Relaxed structures: HgZnSSe

In HgZnSSe, one Se atom in 9 (site 2 of 3) was replaced by P, As or I. All runs used one cell of 36 atoms, in which the atoms and the lattice relaxed.

HgZnSSe (P3m1), relaxed in PBEsol (Quantum ESPRESSO):
{"group": "P3m1", "cell": {"a": 4.044, "c": 20.202}, "sites": [["Hg", "1b", "1/3", "2/3", 0.4854], ["Hg", "1b", "1/3", "2/3", 0.8457], ["Hg", "1c", "2/3", "1/3", 0.6575], ["S", "1b", "1/3", "2/3", 0.3603], ["S", "1c", "2/3", "1/3", 0.5341], ["S", "1c", "2/3", "1/3", 0.8931], ["Se", "1b", "1/3", "2/3", 0.047], ["Se", "1b", "1/3", "2/3", 0.7158], ["Se", "1c", "2/3", "1/3", 0.2072], ["Zn", "1b", "1/3", "2/3", 0.1678], ["Zn", "1c", "2/3", "1/3", 0.0077], ["Zn", "1c", "2/3", "1/3", 0.3284]]}

P substituting for Se (site 2 of 3) in HgZnSSe (P3m1), 1 in 9, relaxed in PBEsol (Quantum ESPRESSO):
{"group": "P31m", "cell": {"a": 6.96, "c": 20.251}, "sites": [["Hg", "1a", 0, 0, 0.3453], ["Hg", "2b", "1/3", "2/3", 0.3432], ["Hg", "3c", 0, 0.3333, 0.1534], ["Hg", "3c", 0, 0.3353, 0.5176], ["P", "1a", 0, 0, 0.7924], ["S", "1a", 0, 0, 0.1058], ["S", "1a", 0, 0, 0.4665], ["S", "2b", "1/3", "2/3", 0.1058], ["S", "2b", "1/3", "2/3", 0.4649], ["S", "3c", 0, 0.3345, 0.6401], ["Se", "2b", "1/3", "2/3", 0.7942], ["Se", "3c", 0, 0.3317, 0.2831], ["Se", "3c", 0, 0.3336, 0.9517], ["Zn", "1a", 0, 0, 0.6791], ["Zn", "1a", 0, 0, 0.9905], ["Zn", "2b", "1/3", "2/3", 0.6738], ["Zn", "2b", "1/3", "2/3", 0.9904], ["Zn", "3c", 0, 0.3148, 0.8293]]}

As substituting for Se (site 2 of 3) in HgZnSSe (P3m1), 1 in 9, relaxed in PBEsol (Quantum ESPRESSO):
{"group": "P31m", "cell": {"a": 6.981, "c": 20.282}, "sites": [["As", "1a", 0, 0, 0.2077], ["Hg", "1a", 0, 0, 0.6531], ["Hg", "2b", "1/3", "2/3", 0.6586], ["Hg", "3c", 0, 0.6617, 0.4839], ["Hg", "3c", 0, 0.6682, 0.8461], ["S", "1a", 0, 0, 0.5323], ["S", "1a", 0, 0, 0.8943], ["S", "2b", "1/3", "2/3", 0.5364], ["S", "2b", "1/3", "2/3", 0.8927], ["S", "3c", 0, 0.664, 0.3611], ["Se", "2b", "1/3", "2/3", 0.2066], ["Se", "3c", 0, 0.6648, 0.0468], ["Se", "3c", 0, 0.671, 0.7165], ["Zn", "1a", 0, 0, 0.0095], ["Zn", "1a", 0, 0, 0.325], ["Zn", "2b", "1/3", "2/3", 0.0076], ["Zn", "2b", "1/3", "2/3", 0.3276], ["Zn", "3c", 0, 0.6744, 0.1685]]}

I substituting for Se (site 2 of 3) in HgZnSSe (P3m1), 1 in 9, relaxed in PBEsol (Quantum ESPRESSO):
{"group": "P31m", "cell": {"a": 7.066, "c": 20.367}, "sites": [["Hg", "1a", 0, 0, 0.6548], ["Hg", "2b", "1/3", "2/3", 0.6607], ["Hg", "3c", 0, 0.6621, 0.491], ["Hg", "3c", 0, 0.6699, 0.8429], ["I", "1a", 0, 0, 0.206], ["S", "1a", 0, 0, 0.5318], ["S", "1a", 0, 0, 0.894], ["S", "2b", "1/3", "2/3", 0.5362], ["S", "2b", "1/3", "2/3", 0.89], ["S", "3c", 0, 0.6654, 0.362], ["Se", "2b", "1/3", "2/3", 0.2096], ["Se", "3c", 0, 0.6631, 0.0436], ["Se", "3c", 0, 0.6711, 0.7149], ["Zn", "1a", 0, 0, 0.0063], ["Zn", "1a", 0, 0, 0.3464], ["Zn", "2b", "1/3", "2/3", 0.0017], ["Zn", "2b", "1/3", "2/3", 0.3347], ["Zn", "3c", 0, 0.6237, 0.1605]]}
